Crystal record: Pb2ZnWO6 (I4/m)

Pb2ZnWO6 was derived from Sr2ZnWO6 (I4/m) by replacing Sr by Pb.

How was it computed?
Structure relaxed by r2SCAN in the program VASP. Also run on that structure: the hybrid HSE06 (VASP). Relaxed separately: PBEsol (VASP) and the machine-learned potential MACE-MPA-0.

Computing times, on virtual CPUs of a shared Intel Xeon server
Method | k-points | One run
r2SCAN (VASP) | 6×6×6 | 3.7 min on 4 CPUs
PBEsol (VASP) | 6×6×6 | 2.7 min on 1 CPU
rSCAN (VASP) | 6×6×6 | 8.2 min on 1 CPU
HSE06 (VASP) | 4×4×4 | 22 min on 16 CPUs
HSE06+BSE (VASP) | 6×6×6 | 32 min on 16 CPUs
MACE-MPA-0 | n/a | under 1 s on 1 CPU
One run is the wall time to compute the 10-atom cell from scratch, at fixed geometry with those k-points, plus any analysis of its bands, orbitals and charges, which differs between methods. The time of a method with +BSE in its name includes its semilocal bands and screening, but not the run whose gap it borrows.

Spin-orbit coupling is left out of the properties listed below, though the crystal holds Pb and W. Optical values are for the mean permittivity over polarisations, from direct transitions, broadened by 0.1 eV or more, and lack excitons, local fields and phonons. They have a k-mesh of their own (10×10×10), which can leave them a few per cent off. For HSE06 they come from the transitions of r2SCAN, all moved by the difference between the direct gaps, which can jump by a few tenths of an eV where that gap changes its k-point or its bands. The onset of absorption is not the band gap. In tests on known crystals, it was typically 23% too low in PBEsol and 8% too low in r2SCAN, but 9% too high with the hybrid HSE06. In tests on transparent crystals, the index at 589 nm was typically 11% too high in PBEsol and 6% too high in r2SCAN, and 3 or 4% off with the hybrid HSE06.

Where are the atoms?
The crystal is tetragonal (I4/m). Its primitive cell in extended XYZ format, in Å:
10
Lattice="-2.8079 2.8079 4.065 2.8079 -2.8079 4.065 2.8079 2.8079 -4.065" pbc="T T T"
O 0 0 2.129
O 0 0 6.001
O 1.224 1.704 0
O 1.583 1.103 4.065
O 3.911 1.224 0
O -1.103 1.583 4.065
Zn 0 0 0
Pb 0 2.808 2.032
Pb 2.808 0 2.032
W 0 0 4.065

What does the calculation predict?
Property | r2SCAN | HSE06 | PBEsol | MACE-MPA-0
Band gap (eV) | 2.73 | 3.40 | 2.32 | n/a
Formation energy (eV/atom) | −1.808 | n/a | −1.681 | n/a
Volume per atom (Å³) | 12.82 | n/a | 12.66 | 13.37
Onset of strong absorption (10 per μm), in eV | 3.32 | 3.89 | 2.88 | n/a
Reflectance at 589 nm (%) | 22.0 | 19.9 | 26.2 | n/a
Refractive index at 589 nm | 2.77 | 2.61 | 3.10 | n/a

In r2SCAN the gap is indirect; the valence edge is mainly O p and Pb s; the conduction edge is mainly W d. Excitons were added by the Bethe-Salpeter equation (HSE06+BSE, in VASP), on r2SCAN bands moved rigidly to the gap of HSE06. In tests, such excitons' binding energies lay 10 to 90% above those of published calculations. The ions are held still. In a polar crystal their screening weakens the real binding, at times severalfold if it is well under 1 eV. The equation's k-mesh and limited bands can put its refractive index 5% off, or 10% near the absorption edge. HSE06's gap is often 1 to 3 eV too narrow in a wide-gap crystal, and about 1 eV in a thin film, which puts the excitons too low by as much, and an index up to 15% too high. In HSE06+BSE, the lowest direct exciton's binding energy is 0.40 eV and the mean refractive index at 589 nm is 2.68. The binding energy counts from the smallest direct gap, and that exciton is dark or weak.

What is known of its stability?
At 0 K, MACE-MPA-0 finds it unstable, with imaginary vibration at the zone centre (down to 62i cm⁻¹).